Relaxed structures: ScTiNi2

Films of ScTiNi2 with (110) faces were cut to different thicknesses. Each has the bulk's composition, and bare surfaces. Indices refer to the conventional cell of the ordered crystal (P4/mmm). The in-plane lattice was held at the bulk's, and all atoms relaxed.

The (110) surface of ScTiNi2 (P4/mmm), 4.3 Å film, relaxed in r2SCAN:
8
Lattice="6.37 0 0 0 4.278 0 0 0 15.1309" pbc="T T F"
Sc 0 2.139 6.387
Ti 3.185 2.139 6.49
Ni 1.768 0 6.817
Ni 4.602 0 6.817
Ni 1.768 2.139 8.314
Ni 4.602 2.139 8.314
Ti 3.185 0 8.64
Sc 0 0 8.743

The (110) surface of ScTiNi2 (P4/mmm), 4.3 Å film, relaxed in PBEsol:
8
Lattice="6.2701 0 0 0 4.2673 0 0 0 15.1309" pbc="T T F"
Sc 0 2.134 6.382
Ti 3.135 2.134 6.491
Ni 1.726 0 6.815
Ni 4.544 0 6.815
Ni 1.726 2.134 8.316
Ni 4.544 2.134 8.316
Ti 3.135 0 8.64
Sc 0 0 8.748

The (110) surface of ScTiNi2 (P4/mmm), 6.4 Å film, relaxed in r2SCAN:
12
Lattice="6.37 0 0 0 4.278 0 0 0 17.2617" pbc="T T F"
Sc 0 2.139 6.347
Ti 3.185 2.139 6.511
Ni 1.774 0 6.744
Ni 4.596 0 6.744
Sc 0 0 8.631
Ti 3.185 0 8.631
Ni 1.848 2.139 8.631
Ni 4.522 2.139 8.631
Ni 1.774 0 10.518
Ni 4.596 0 10.518
Ti 3.185 2.139 10.751
Sc 0 2.139 10.915

The (110) surface of ScTiNi2 (P4/mmm), 6.4 Å film, relaxed in PBEsol:
12
Lattice="6.2701 0 0 0 4.2673 0 0 0 17.2617" pbc="T T F"
Sc 0 2.134 6.358
Ti 3.135 2.134 6.524
Ni 1.735 0 6.741
Ni 4.535 0 6.741
Sc 0 0 8.631
Ti 3.135 0 8.631
Ni 1.809 2.134 8.631
Ni 4.461 2.134 8.631
Ni 1.735 0 10.521
Ni 4.535 0 10.521
Ti 3.135 2.134 10.738
Sc 0 2.134 10.904

The (110) surface of ScTiNi2 (P4/mmm), 8.5 Å film, relaxed in r2SCAN:
16
Lattice="6.37 0 0 0 4.278 0 0 0 19.3926" pbc="T T F"
Sc 0 2.139 6.347
Ti 3.185 2.139 6.489
Ni 1.777 0 6.756
Ni 4.593 0 6.756
Ni 1.849 2.139 8.488
Ni 4.521 2.139 8.488
Sc 0 0 8.618
Ti 3.185 0 8.674
Ti 3.185 2.139 10.719
Sc 0 2.139 10.775
Ni 1.849 0 10.905
Ni 4.521 0 10.905
Ni 1.777 2.139 12.636
Ni 4.593 2.139 12.636
Ti 3.185 0 12.903
Sc 0 0 13.046

The (110) surface of ScTiNi2 (P4/mmm), 8.5 Å film, relaxed in PBEsol:
16
Lattice="6.2701 0 0 0 4.2673 0 0 0 19.3926" pbc="T T F"
Sc 0 2.134 6.336
Ti 3.135 2.134 6.477
Ni 1.742 0 6.75
Ni 4.528 0 6.75
Ni 1.801 2.134 8.438
Ni 4.469 2.134 8.438
Sc 0 0 8.617
Ti 3.135 0 8.679
Ti 3.135 2.134 10.714
Sc 0 2.134 10.776
Ni 1.801 0 10.954
Ni 4.469 0 10.954
Ni 1.742 2.134 12.642
Ni 4.528 2.134 12.642
Ti 3.135 0 12.916
Sc 0 0 13.056
